Monoclinic V3Ag4ZnO8 from first principles

The starting structure is that of Li4MgNi3O8 (C2/m), with Ni replaced by V, Li replaced by Ag, and Mg replaced by Zn.

VASP relaxed the atoms and the lattice in PBE+U, with PBE PAW potentials (O, V_pv, Zn, Ag), a 520 eV cutoff, Gaussian smearing of 0.05 eV, U = 3.25 eV on V d and 5×5×4 k-points along the computed cell's own vectors. r2SCAN was run once at that geometry, with no U, from the same starting spins. The spins are collinear and spin–orbit coupling is left out, so no moment has an orbital part. An atom's moment is the part within a sphere round it, so the atoms' moments needn't add up to the cell's. In a test, such moments on V to Ni lay typically 0.2 to 0.4 μB from measured ordered moments. In a test, a search of spin orders like the one below ended with antiparallel spins for three in four known antiferromagnets, and with parallel ones for seven in eight ferromagnets.

Computing times, on virtual CPUs of a shared Intel Xeon server
Method | k-points | Work | Runs | Total CPU time
PBE+U (VASP) | 5×5×4 | 1 cell of 16 atoms, relaxed | 11 | 19 h
r2SCAN (VASP) | 5×5×4 | 1 cell of 16 atoms, fixed geometry | 1 | 2.2 h
A total includes any relaxation, mostly from another method's geometry, and further runs for band edges, spin states, other properties or references, whose cells and meshes can differ.

The atoms moved far, or the cell changed much in shape, as it relaxed. So its bonds may not be those of the starting structure. The PBE+U formation energy is against the pure elements, each relaxed by the same method but with no U on V. It includes the fitted corrections of Wang et al. (2021) that the Materials Project uses: −0.687 eV for each O and −1.700 eV for each V. In a test on known compounds, such values lay typically 0.05 eV per atom from measured enthalpies, and over 0.18 in one case of ten. It doesn't show whether the crystal is stable against other compounds.

Property | Method and value
Net spin moment of the 16-atom cell | PBE+U gives 1.00 μB, r2SCAN gives 1.02 μB
Formation energy | PBE+U gives −1.638 eV/atom
Volume | PBE+U gives 12.91 Å³ per atom

In PBE+U the state given has antiparallel spins that don't cancel, and a gap at the computed k-points. Its spins started with sizes of 3 μB on V. The crystal was first relaxed from a start with parallel spins, and two other patterns of signs were then tried at that geometry. The lower lay 2 meV per atom of V below the first state, so it was relaxed in its turn and is the one given. The first had parallel spins, with a net moment of 5.00 μB for this cell. So small a difference leaves the true order open. The relaxation kept the symmetry of the atoms and their starting spins. Any distortions of under 0.02 Å were then averaged out.

The crystal is monoclinic (C2/m). Its 16-atom cell in extended XYZ format, in Å:
16
Lattice="5.0742 -3.1069 -1.5828 5.0742 3.107 -1.5828 -4.9561 0 8.0986" pbc="T T T"
O 5.751 0 0.386
O -0.559 0 4.547
O 4.659 0 2.892
O 0.533 0 2.041
O 3.148 1.668 1.227
O 2.044 -1.668 3.706
O 2.044 1.668 3.706
O 3.148 -1.668 1.227
V -2.478 0 4.049
V 0.059 -1.553 3.258
V 0.059 1.553 3.258
Zn 2.596 0 2.467
Ag 0 0 0
Ag 5.074 0 -1.583
Ag 2.537 -1.553 -0.791
Ag 2.537 1.553 -0.791

Spin moments in μB, in the same order of atoms:
PBE+U: −0.01 −0.01 0.00 0.00 −0.03 −0.03 0.00 0.00 1.04 1.88 −1.87 0.00 0.00 0.00 0.00 0.00
r2SCAN: −0.01 −0.01 0.00 0.00 −0.03 −0.03 0.00 0.00 1.06 1.76 −1.78 0.00 0.00 0.00 0.00 0.00